Computed properties of Ti2Co4AgAl (Cmmm)

The starting structure is that of TiCo2Al (P4/mmm), with 1/2 of the Al replaced by Ag in one ordered arrangement.

Method
We optimised the atoms and lattice with plane-wave PBEsol in Quantum ESPRESSO, keeping the symmetry. For comparison we relaxed it with the machine-learned potential PET-OMat-S.

Computing times, on virtual CPUs of a shared server
Method | k-points | One run
PBEsol (Quantum ESPRESSO) | 7×7×13 | 3.7 min on 8 CPUs
PET-OMat-S | n/a | 1 s on 1 CPU
One run is the wall time to compute the 8-atom cell from scratch, at fixed geometry with those k-points, plus any analysis of its bands, orbitals and charges, which differs between methods.

The density of states is a broadened average over interpolated bands, and can be 20% or more from the value at the Fermi level itself. The properties listed below are for a state with no moment on Co.

Structure
The crystal is orthorhombic (Cmmm). Its primitive cell in JSON:
{"lattice_angstrom": [[3.0291, -5.6299, 0.0], [3.0291, 5.6299, 0.0], [0.0, 0.0, 2.8953]], "species": ["Al", "Ti", "Ti", "Co", "Co", "Co", "Co", "Ag"], "fractional": [[0.5, 0.5, 0.0], [0.2447, 0.7553, 0.0], [0.7553, 0.2447, 0.0], [0.4009, 0.141, 0.5], [0.5991, 0.859, 0.5], [0.859, 0.5991, 0.5], [0.141, 0.4009, 0.5], [0.0, 0.0, 0.0]]}

Properties
Property | Method and value
Formation energy (eV/atom) | PBEsol gives −0.301, PET-OMat-S gives −0.302
Volume per atom (Å³) | PBEsol gives 12.34, PET-OMat-S gives 12.93
Bulk modulus (GPa) | PET-OMat-S gives 158
Density of states at E_F (states/eV per atom) | PBEsol gives 0.44

It has no band gap in PBEsol, and the states at the Fermi level are mainly Co d. The force field EAM has no result, as it relaxes the parent to another structure.

Stability
At 0 K, PET-OMat-S finds no imaginary vibration in a supercell of 16 atoms.